Relaxed structures: Ge

Films of Ge with (001) faces were cut to different thicknesses. Hydrogen caps every broken bond. The in-plane lattice was held at the bulk's, and all atoms relaxed.

The (001) surface of Ge (Fd-3m), 12.8 Å film, hydrogen-capped, relaxed in PBEsol (Quantum ESPRESSO):
13
Lattice="4.0103 0 0 0 4.0103 0 0 0 26.1745" pbc="T T F"
H 0.783 0 6.539
H 3.227 0 6.539
Ge 2.005 0 7.473
Ge 2.005 2.005 8.855
Ge 0 2.005 10.265
Ge 0 0 11.675
Ge 2.005 0 13.087
Ge 2.005 2.005 14.499
Ge 0 2.005 15.909
Ge 0 0 17.319
Ge 2.005 0 18.701
H 2.005 1.222 19.636
H 2.005 2.788 19.636

The (001) surface of Ge (Fd-3m), 17.1 Å film, hydrogen-capped, relaxed in PBEsol (Quantum ESPRESSO):
16
Lattice="4.0103 0 0 0 4.0103 0 0 0 30.4394" pbc="T T F"
H 0.783 0 6.537
H 3.227 0 6.537
Ge 2.005 0 7.472
Ge 2.005 2.005 8.854
Ge 0 2.005 10.266
Ge 0 0 11.679
Ge 2.005 0 13.095
Ge 2.005 2.005 14.511
Ge 0 2.005 15.928
Ge 0 0 17.344
Ge 2.005 0 18.76
Ge 2.005 2.005 20.174
Ge 0 2.005 21.586
Ge 0 0 22.967
H 1.222 0 23.902
H 2.788 0 23.902
